Relaxed structures: In

In pure In, one In atom in 36 was replaced by Mg, Sn or Hg. All runs used one cell of 36 atoms, in which the atoms and the lattice relaxed.

Mg substituting for In in In (P63/mmc), 1 in 36, relaxed in r2SCAN:
{"group": "P-6m2", "cell": {"a": 9.987, "c": 10.947}, "sites": [["In", "1b", 0, 0, 0.5], ["In", "1c", "1/3", "2/3", 0], ["In", "1d", "1/3", "2/3", 0.5], ["In", "1e", "2/3", "1/3", 0], ["In", "1f", "2/3", "1/3", 0.5], ["In", "6l", 0.3319, 0.0017, 0], ["In", "6m", 0.0027, 0.3352, 0.5], ["In", "6n", 0.1101, 0.2202, 0.2466], ["In", "6n", 0.1108, 0.5554, 0.2475], ["In", "6n", 0.4448, 0.2224, 0.2524], ["Mg", "1a", 0, 0, 0]]}

Mg substituting for In in In (P63/mmc), 1 in 36, relaxed in PBE:
{"group": "P-6m2", "cell": {"a": 10.143, "c": 11.086}, "sites": [["In", "1b", 0, 0, 0.5], ["In", "1c", "1/3", "2/3", 0], ["In", "1d", "1/3", "2/3", 0.5], ["In", "1e", "2/3", "1/3", 0], ["In", "1f", "2/3", "1/3", 0.5], ["In", "6l", 0.3316, 0.0013, 0], ["In", "6m", 0.0019, 0.3343, 0.5], ["In", "6n", 0.1102, 0.2204, 0.2468], ["In", "6n", 0.1111, 0.5556, 0.2485], ["In", "6n", 0.4443, 0.2222, 0.2519], ["Mg", "1a", 0, 0, 0]]}

Sn substituting for In in In (P63/mmc), 1 in 36, relaxed in r2SCAN:
{"group": "P-6m2", "cell": {"a": 10.041, "c": 10.901}, "sites": [["In", "1b", 0, 0, 0.5], ["In", "1c", "1/3", "2/3", 0], ["In", "1d", "1/3", "2/3", 0.5], ["In", "1e", "2/3", "1/3", 0], ["In", "1f", "2/3", "1/3", 0.5], ["In", "6l", 0.333, 0.0002, 0], ["In", "6m", 0.3341, 0.0001, 0.5], ["In", "6n", 0.1105, 0.5553, 0.2493], ["In", "6n", 0.1113, 0.2227, 0.2491], ["In", "6n", 0.4447, 0.2224, 0.2493], ["Sn", "1a", 0, 0, 0]]}

Sn substituting for In in In (P63/mmc), 1 in 36, relaxed in PBE:
{"group": "P-6m2", "cell": {"a": 10.202, "c": 11.049}, "sites": [["In", "1b", 0, 0, 0.5], ["In", "1c", "1/3", "2/3", 0], ["In", "1d", "1/3", "2/3", 0.5], ["In", "1e", "2/3", "1/3", 0], ["In", "1f", "2/3", "1/3", 0.5], ["In", "6l", 0.3326, 0.0003, 0], ["In", "6m", 0.3337, 0, 0.5], ["In", "6n", 0.1107, 0.5554, 0.2492], ["In", "6n", 0.1112, 0.2224, 0.2488], ["In", "6n", 0.4447, 0.2224, 0.2494], ["Sn", "1a", 0, 0, 0]]}

Hg substituting for In in In (P63/mmc), 1 in 36, relaxed in r2SCAN:
{"group": "P-6m2", "cell": {"a": 9.976, "c": 11.021}, "sites": [["Hg", "1a", 0, 0, 0], ["In", "1b", 0, 0, 0.5], ["In", "1c", "1/3", "2/3", 0], ["In", "1d", "1/3", "2/3", 0.5], ["In", "1e", "2/3", "1/3", 0], ["In", "1f", "2/3", "1/3", 0.5], ["In", "6l", 0.0008, 0.3324, 0], ["In", "6m", 0.3335, 0.0001, 0.5], ["In", "6n", 0.1107, 0.2214, 0.2489], ["In", "6n", 0.111, 0.5555, 0.2509], ["In", "6n", 0.4438, 0.2219, 0.25]]}

Hg substituting for In in In (P63/mmc), 1 in 36, relaxed in PBE:
{"group": "P-6m2", "cell": {"a": 10.138, "c": 11.149}, "sites": [["Hg", "1a", 0, 0, 0], ["In", "1b", 0, 0, 0.5], ["In", "1c", "1/3", "2/3", 0], ["In", "1d", "1/3", "2/3", 0.5], ["In", "1e", "2/3", "1/3", 0], ["In", "1f", "2/3", "1/3", 0.5], ["In", "6l", 0.0002, 0.3318, 0], ["In", "6m", 0.0001, 0.3333, 0.5], ["In", "6n", 0.1107, 0.2214, 0.2489], ["In", "6n", 0.111, 0.5555, 0.2505], ["In", "6n", 0.4441, 0.2221, 0.2505]]}
